Relaxed structures: Sr3Sb2O8

Biaxial strain was applied to Sr3Sb2O8 in the (0001) plane. Positive strain is tensile. The atoms and the rest of the lattice relaxed, so that the only stress is the imposed one.

Sr3Sb2O8 (R-3m), -2% biaxial strain in the (0001) plane, relaxed in r2SCAN (VASP):
{"group": "R-3m", "cell": {"a": 5.815, "c": 20.519}, "sites": [["O", "6c", 0, 0, 0.3135], ["O", "18h", 0.0176, 0.5088, 0.7685], ["Sb", "6c", 0, 0, 0.4046], ["Sr", "3a", 0, 0, 0], ["Sr", "6c", 0, 0, 0.1977]]}

Sr3Sb2O8 (R-3m), -2% biaxial strain in the (0001) plane, relaxed in PBEsol (VASP):
{"group": "R-3m", "cell": {"a": 5.8, "c": 20.437}, "sites": [["O", "6c", 0, 0, 0.3128], ["O", "18h", 0.021, 0.5105, 0.7687], ["Sb", "6c", 0, 0, 0.4048], ["Sr", "3a", 0, 0, 0], ["Sr", "6c", 0, 0, 0.1978]]}

Sr3Sb2O8 (R-3m), -1% biaxial strain in the (0001) plane, relaxed in r2SCAN (VASP):
{"group": "R-3m", "cell": {"a": 5.875, "c": 20.392}, "sites": [["O", "6c", 0, 0, 0.3132], ["O", "18h", 0.0155, 0.5078, 0.7683], ["Sb", "6c", 0, 0, 0.4048], ["Sr", "3a", 0, 0, 0], ["Sr", "6c", 0, 0, 0.197]]}

Sr3Sb2O8 (R-3m), -1% biaxial strain in the (0001) plane, relaxed in PBEsol (VASP):
{"group": "R-3m", "cell": {"a": 5.859, "c": 20.306}, "sites": [["O", "6c", 0, 0, 0.3124], ["O", "18h", 0.0189, 0.5095, 0.7685], ["Sb", "6c", 0, 0, 0.4049], ["Sr", "3a", 0, 0, 0], ["Sr", "6c", 0, 0, 0.197]]}

Sr3Sb2O8 (R-3m), +1% biaxial strain in the (0001) plane, relaxed in r2SCAN (VASP):
{"group": "R-3m", "cell": {"a": 5.993, "c": 20.146}, "sites": [["O", "6c", 0, 0, 0.3122], ["O", "18h", 0.0113, 0.5056, 0.7678], ["Sb", "6c", 0, 0, 0.4048], ["Sr", "3a", 0, 0, 0], ["Sr", "6c", 0, 0, 0.1955]]}

Sr3Sb2O8 (R-3m), +1% biaxial strain in the (0001) plane, relaxed in PBEsol (VASP):
{"group": "R-3m", "cell": {"a": 5.977, "c": 20.055}, "sites": [["O", "6c", 0, 0, 0.3115], ["O", "18h", 0.0146, 0.5073, 0.768], ["Sb", "6c", 0, 0, 0.405], ["Sr", "3a", 0, 0, 0], ["Sr", "6c", 0, 0, 0.1954]]}

Sr3Sb2O8 (R-3m), +2% biaxial strain in the (0001) plane, relaxed in r2SCAN (VASP):
{"group": "R-3m", "cell": {"a": 6.053, "c": 20.028}, "sites": [["O", "6c", 0, 0, 0.3117], ["O", "18h", 0.0092, 0.5046, 0.7675], ["Sb", "6c", 0, 0, 0.4048], ["Sr", "3a", 0, 0, 0], ["Sr", "6c", 0, 0, 0.1946]]}

Sr3Sb2O8 (R-3m), +2% biaxial strain in the (0001) plane, relaxed in PBEsol (VASP):
{"group": "R-3m", "cell": {"a": 6.036, "c": 19.935}, "sites": [["O", "6c", 0, 0, 0.311], ["O", "18h", 0.0125, 0.5062, 0.7677], ["Sb", "6c", 0, 0, 0.405], ["Sr", "3a", 0, 0, 0], ["Sr", "6c", 0, 0, 0.1945]]}

Sr3Sb2O8 (R-3m), +2% biaxial strain in the (0001) plane, other dimensions held, relaxed in r2SCAN (VASP):
{"group": "R-3m", "cell": {"a": 6.053, "c": 20.267}, "sites": [["O", "6c", 0, 0, 0.3123], ["O", "18h", 0.009, 0.5045, 0.7675], ["Sb", "6c", 0, 0, 0.4046], ["Sr", "3a", 0, 0, 0], ["Sr", "6c", 0, 0, 0.1953]]}

Sr3Sb2O8 (R-3m), +2% biaxial strain in the (0001) plane, other dimensions held, relaxed in PBEsol (VASP):
{"group": "R-3m", "cell": {"a": 6.036, "c": 20.177}, "sites": [["O", "6c", 0, 0, 0.3115], ["O", "18h", 0.0124, 0.5062, 0.7676], ["Sb", "6c", 0, 0, 0.4047], ["Sr", "3a", 0, 0, 0], ["Sr", "6c", 0, 0, 0.1952]]}
